Relaxed structures: B2NP

Biaxial strain was applied to B2NP in the (10-10) plane. Positive strain is tensile. Indices refer to the conventional cell of the ordered crystal (P3m1). The atoms and the rest of the lattice relaxed, so that the only stress is the imposed one.

B2NP (P3m1), relaxed in HSE06 (VASP):
{"group": "P3m1", "cell": {"a": 2.874, "c": 4.843}, "sites": [["B", "1a", 0, 0, 0.0391], ["B", "1b", "1/3", "2/3", 0.4681], ["N", "1a", 0, 0, 0.3673], ["P", "1b", "1/3", "2/3", 0.8755]]}

B2NP (P3m1), relaxed in N12 (VASP):
{"group": "P3m1", "cell": {"a": 2.854, "c": 4.807}, "sites": [["B", "1a", 0, 0, 0.0403], ["B", "1b", "1/3", "2/3", 0.4679], ["N", "1a", 0, 0, 0.367], ["P", "1b", "1/3", "2/3", 0.8748]]}

B2NP (P3m1), relaxed in HSEsol (VASP):
{"group": "P3m1", "cell": {"a": 2.862, "c": 4.831}, "sites": [["B", "1a", 0, 0, 0.0398], ["B", "1b", "1/3", "2/3", 0.4675], ["N", "1a", 0, 0, 0.3675], ["P", "1b", "1/3", "2/3", 0.8751]]}

B2NP (P3m1), relaxed in optB88-vdW (SIESTA):
{"group": "P3m1", "cell": {"a": 2.92, "c": 4.903}, "sites": [["B", "1a", 0, 0, 0.0387], ["B", "1b", "1/3", "2/3", 0.4688], ["N", "1a", 0, 0, 0.3671], ["P", "1b", "1/3", "2/3", 0.8754]]}

B2NP (P3m1), +1% biaxial strain in the (10-10) plane, relaxed in HSE06 (VASP):
{"group": "Cm", "cell": {"a": 4.963, "b": 2.903, "c": 4.89, "beta": 90.09}, "sites": [["B", "2a", 0.0017, 0, 0.5319], ["B", "2a", 0.3333, 0, 0.9608], ["N", "2a", 0.3328, 0, 0.6333], ["P", "2a", 0.4989, 0.5, 0.124]]}

B2NP (P3m1), +1% biaxial strain in the (10-10) plane, relaxed in PBEsol (VASP):
{"group": "Cm", "cell": {"a": 4.966, "b": 2.905, "c": 4.901, "beta": 90.09}, "sites": [["B", "2a", 0.1667, 0.5, 0.04], ["B", "2a", 0.4983, 0.5, 0.4679], ["N", "2a", 0.1671, 0.5, 0.3671], ["P", "2a", 0.0012, 0, 0.8751]]}

B2NP (P3m1), +1% biaxial strain in the (10-10) plane, relaxed in r2SCAN (VASP):
{"group": "Cm", "cell": {"a": 4.99, "b": 2.919, "c": 4.905, "beta": 90.12}, "sites": [["B", "2a", 0.0021, 0, 0.5304], ["B", "2a", 0.3332, 0, 0.9624], ["N", "2a", 0.3325, 0, 0.6335], ["P", "2a", 0.4988, 0.5, 0.1237]]}

B2NP (P3m1), +1% biaxial strain in the (10-10) plane, relaxed in N12 (VASP):
{"group": "Cm", "cell": {"a": 4.926, "b": 2.882, "c": 4.855, "beta": 90.13}, "sites": [["B", "2a", 0.0023, 0, 0.532], ["B", "2a", 0.3332, 0, 0.9596], ["N", "2a", 0.3325, 0, 0.6336], ["P", "2a", 0.4987, 0.5, 0.1247]]}

B2NP (P3m1), +1% biaxial strain in the (10-10) plane, relaxed in LDA (GPAW):
{"group": "Cm", "cell": {"a": 4.929, "b": 2.883, "c": 4.872, "beta": 90.09}, "sites": [["B", "2a", 0.0016, 0, 0.5325], ["B", "2a", 0.3333, 0, 0.9594], ["N", "2a", 0.3329, 0, 0.633], ["P", "2a", 0.4988, 0.5, 0.1251]]}

B2NP (P3m1), +1% biaxial strain in the (10-10) plane, relaxed in HSEsol (VASP):
{"group": "Cm", "cell": {"a": 4.942, "b": 2.891, "c": 4.878, "beta": 90.08}, "sites": [["B", "2a", 0.0016, 0, 0.5324], ["B", "2a", 0.3334, 0, 0.9601], ["N", "2a", 0.3329, 0, 0.6331], ["P", "2a", 0.4988, 0.5, 0.1244]]}

B2NP (P3m1), +1% biaxial strain in the (10-10) plane, relaxed in optB88-vdW (SIESTA):
{"group": "Cm", "cell": {"a": 5.043, "b": 2.949, "c": 4.952, "beta": 90.11}, "sites": [["B", "2a", 0.1668, 0.5, 0.0388], ["B", "2a", 0.4981, 0.5, 0.4689], ["N", "2a", 0.1673, 0.5, 0.3665], ["P", "2a", 0.0012, 0, 0.8759]]}

B2NP (P3m1), +2% biaxial strain in the (10-10) plane, relaxed in HSE06 (VASP):
{"group": "Cm", "cell": {"a": 4.95, "b": 2.932, "c": 4.939, "beta": 90.19}, "sites": [["B", "2a", 0.0033, 0, 0.532], ["B", "2a", 0.3333, 0, 0.9607], ["N", "2a", 0.3322, 0, 0.6339], ["P", "2a", 0.4978, 0.5, 0.1235]]}

B2NP (P3m1), +2% biaxial strain in the (10-10) plane, relaxed in PBEsol (VASP):
{"group": "Cm", "cell": {"a": 4.952, "b": 2.934, "c": 4.95, "beta": 90.19}, "sites": [["B", "2a", 0.0033, 0, 0.5321], ["B", "2a", 0.3333, 0, 0.96], ["N", "2a", 0.3323, 0, 0.6336], ["P", "2a", 0.4977, 0.5, 0.1244]]}

B2NP (P3m1), +2% biaxial strain in the (10-10) plane, relaxed in r2SCAN (VASP):
{"group": "Cm", "cell": {"a": 4.977, "b": 2.948, "c": 4.954, "beta": 90.25}, "sites": [["B", "2a", 0.004, 0, 0.5304], ["B", "2a", 0.3331, 0, 0.9624], ["N", "2a", 0.3317, 0, 0.634], ["P", "2a", 0.4978, 0.5, 0.1232]]}

B2NP (P3m1), +2% biaxial strain in the (10-10) plane, relaxed in N12 (VASP):
{"group": "Cm", "cell": {"a": 4.912, "b": 2.911, "c": 4.903, "beta": 90.27}, "sites": [["B", "2a", 0.1669, 0.5, 0.0404], ["B", "2a", 0.4956, 0.5, 0.468], ["N", "2a", 0.1684, 0.5, 0.3657], ["P", "2a", 0.0024, 0, 0.8758]]}

B2NP (P3m1), +2% biaxial strain in the (10-10) plane, relaxed in LDA (GPAW):
{"group": "Cm", "cell": {"a": 4.915, "b": 2.912, "c": 4.92, "beta": 90.18}, "sites": [["B", "2a", 0.0032, 0, 0.5325], ["B", "2a", 0.3334, 0, 0.9593], ["N", "2a", 0.3324, 0, 0.6336], ["P", "2a", 0.4977, 0.5, 0.1245]]}

B2NP (P3m1), +2% biaxial strain in the (10-10) plane, relaxed in HSEsol (VASP):
{"group": "Cm", "cell": {"a": 4.929, "b": 2.919, "c": 4.927, "beta": 90.17}, "sites": [["B", "2a", 0.0031, 0, 0.5325], ["B", "2a", 0.3334, 0, 0.96], ["N", "2a", 0.3324, 0, 0.6337], ["P", "2a", 0.4978, 0.5, 0.1238]]}

B2NP (P3m1), +2% biaxial strain in the (10-10) plane, relaxed in optB88-vdW (SIESTA):
{"group": "Cm", "cell": {"a": 5.029, "b": 2.978, "c": 5.001, "beta": 90.24}, "sites": [["B", "2a", 0.0038, 0, 0.531], ["B", "2a", 0.3331, 0, 0.9612], ["N", "2a", 0.332, 0, 0.6341], ["P", "2a", 0.4978, 0.5, 0.1236]]}

B2NP (P3m1), +3% biaxial strain in the (10-10) plane, relaxed in HSE06 (VASP):
{"group": "Cm", "cell": {"a": 4.938, "b": 2.961, "c": 4.987, "beta": 90.31}, "sites": [["B", "2a", 0.1667, 0.5, 0.0394], ["B", "2a", 0.4952, 0.5, 0.468], ["N", "2a", 0.1683, 0.5, 0.3655], ["P", "2a", 0.0031, 0, 0.8772]]}

B2NP (P3m1), +3% biaxial strain in the (10-10) plane, relaxed in PBEsol (VASP):
{"group": "Cm", "cell": {"a": 4.939, "b": 2.963, "c": 4.998, "beta": 90.31}, "sites": [["B", "2a", 0.0049, 0, 0.5322], ["B", "2a", 0.3333, 0, 0.9598], ["N", "2a", 0.3318, 0, 0.6342], ["P", "2a", 0.4966, 0.5, 0.1238]]}

B2NP (P3m1), +3% biaxial strain in the (10-10) plane, relaxed in r2SCAN (VASP):
{"group": "Cm", "cell": {"a": 4.965, "b": 2.977, "c": 5.003, "beta": 90.39}, "sites": [["B", "2a", 0.1671, 0.5, 0.0376], ["B", "2a", 0.4941, 0.5, 0.4695], ["N", "2a", 0.169, 0.5, 0.3654], ["P", "2a", 0.0032, 0, 0.8775]]}

B2NP (P3m1), +3% biaxial strain in the (10-10) plane, relaxed in N12 (VASP):
{"group": "Cm", "cell": {"a": 4.9, "b": 2.939, "c": 4.951, "beta": 90.41}, "sites": [["B", "2a", 0.0064, 0, 0.5321], ["B", "2a", 0.3329, 0, 0.9596], ["N", "2a", 0.3308, 0, 0.6349], ["P", "2a", 0.4965, 0.5, 0.1235]]}

B2NP (P3m1), +3% biaxial strain in the (10-10) plane, relaxed in LDA (GPAW):
{"group": "Cm", "cell": {"a": 4.903, "b": 2.94, "c": 4.968, "beta": 90.29}, "sites": [["B", "2a", 0.0048, 0, 0.5326], ["B", "2a", 0.3334, 0, 0.9592], ["N", "2a", 0.3319, 0, 0.6343], ["P", "2a", 0.4967, 0.5, 0.1238]]}

B2NP (P3m1), +3% biaxial strain in the (10-10) plane, relaxed in HSEsol (VASP):
{"group": "Cm", "cell": {"a": 4.917, "b": 2.948, "c": 4.975, "beta": 90.27}, "sites": [["B", "2a", 0.0045, 0, 0.5326], ["B", "2a", 0.3334, 0, 0.9599], ["N", "2a", 0.3319, 0, 0.6343], ["P", "2a", 0.4968, 0.5, 0.1231]]}

B2NP (P3m1), +3% biaxial strain in the (10-10) plane, relaxed in optB88-vdW (SIESTA):
{"group": "Cm", "cell": {"a": 5.018, "b": 3.008, "c": 5.05, "beta": 90.37}, "sites": [["B", "2a", 0.0056, 0, 0.531], ["B", "2a", 0.333, 0, 0.9612], ["N", "2a", 0.3313, 0, 0.6348], ["P", "2a", 0.4968, 0.5, 0.1231]]}

B2NP (P3m1), +3% biaxial strain in the (10-10) plane, other dimensions held, relaxed in HSE06 (VASP):
{"group": "Cm", "cell": {"a": 4.978, "b": 2.961, "c": 4.987, "beta": 90.0}, "sites": [["B", "2a", 0.0041, 0, 0.4681], ["B", "2a", 0.3334, 0, 0.039], ["N", "2a", 0.3318, 0, 0.3654], ["P", "2a", 0.4973, 0.5, 0.8774]]}

B2NP (P3m1), +3% biaxial strain in the (10-10) plane, other dimensions held, relaxed in PBEsol (VASP):
{"group": "Cm", "cell": {"a": 4.982, "b": 2.963, "c": 4.998, "beta": 90.0}, "sites": [["B", "2a", 0.1666, 0.5, 0.9603], ["B", "2a", 0.4959, 0.5, 0.532], ["N", "2a", 0.1681, 0.5, 0.6343], ["P", "2a", 0.0028, 0, 0.1234]]}

B2NP (P3m1), +3% biaxial strain in the (10-10) plane, other dimensions held, relaxed in r2SCAN (VASP):
{"group": "Cm", "cell": {"a": 5.006, "b": 2.977, "c": 5.003, "beta": 90.0}, "sites": [["B", "2a", 0.0049, 0, 0.4697], ["B", "2a", 0.3332, 0, 0.0373], ["N", "2a", 0.3313, 0, 0.3653], ["P", "2a", 0.4973, 0.5, 0.8777]]}

B2NP (P3m1), +3% biaxial strain in the (10-10) plane, other dimensions held, relaxed in N12 (VASP):
{"group": "Cm", "cell": {"a": 4.943, "b": 2.939, "c": 4.951, "beta": 90.0}, "sites": [["B", "2a", 0.0053, 0, 0.4681], ["B", "2a", 0.3332, 0, 0.0401], ["N", "2a", 0.3311, 0, 0.365], ["P", "2a", 0.4971, 0.5, 0.8768]]}

B2NP (P3m1), +3% biaxial strain in the (10-10) plane, other dimensions held, relaxed in LDA (GPAW):
{"group": "Cm", "cell": {"a": 4.945, "b": 2.94, "c": 4.968, "beta": 90.0}, "sites": [["B", "2a", 0.0039, 0, 0.4675], ["B", "2a", 0.3335, 0, 0.0404], ["N", "2a", 0.3319, 0, 0.3657], ["P", "2a", 0.4973, 0.5, 0.8765]]}

B2NP (P3m1), +3% biaxial strain in the (10-10) plane, other dimensions held, relaxed in HSEsol (VASP):
{"group": "Cm", "cell": {"a": 4.957, "b": 2.948, "c": 4.975, "beta": 90.0}, "sites": [["B", "2a", 0.0038, 0, 0.4676], ["B", "2a", 0.3335, 0, 0.0397], ["N", "2a", 0.332, 0, 0.3656], ["P", "2a", 0.4974, 0.5, 0.8771]]}

B2NP (P3m1), +3% biaxial strain in the (10-10) plane, other dimensions held, relaxed in optB88-vdW (SIESTA):
{"group": "Cm", "cell": {"a": 5.058, "b": 3.008, "c": 5.05, "beta": 90.0}, "sites": [["B", "2a", 0.0047, 0, 0.4691], ["B", "2a", 0.3332, 0, 0.0385], ["N", "2a", 0.3315, 0, 0.3652], ["P", "2a", 0.4972, 0.5, 0.8772]]}
